Relaxed structures: SnO2

The outermost plane of O on both faces of a (100) film of SnO2 was replaced by S or Se. The film has 9 atoms in its cell. They relaxed, at the in-plane lattice that an earlier step gave it.

A (100) film of SnO2, about 7 Å thick, relaxed in PBE (VASP):
9
Lattice="4.8164 0 0 0 3.2297 0 0 0 19.7008" pbc="T T F"
O 0.675 1.615 6.346
Sn 0.059 0 7.406
O 3.725 1.615 8.248
O 1.399 0 8.97
Sn 2.408 1.615 9.85
O 3.417 0 10.731
O 1.092 1.615 11.453
Sn 4.757 0 12.295
O 4.142 1.615 13.355

A (100) film of SnO2, about 7 Å thick, with S for the outermost O, relaxed in PBE (VASP):
9
Lattice="4.8164 0 0 0 3.2297 0 0 0 19.9585" pbc="T T F"
S 0.733 1.615 5.903
Sn 0.038 0 7.521
O 3.787 1.615 8.414
O 1.427 0 9.07
Sn 2.408 1.615 9.979
O 3.389 0 10.889
O 1.029 1.615 11.545
Sn 4.779 0 12.437
S 4.083 1.615 14.056

A (100) film of SnO2, about 7 Å thick, with Se for the outermost O, relaxed in PBE (VASP):
9
Lattice="4.8164 0 0 0 3.2297 0 0 0 19.9585" pbc="T T F"
Se 0.78 1.615 5.686
Sn 0.031 0 7.515
O 3.786 1.615 8.375
O 1.415 0 9.065
Sn 2.408 1.615 9.979
O 3.401 0 10.893
O 1.031 1.615 11.583
Sn 4.785 0 12.444
Se 4.036 1.615 14.273
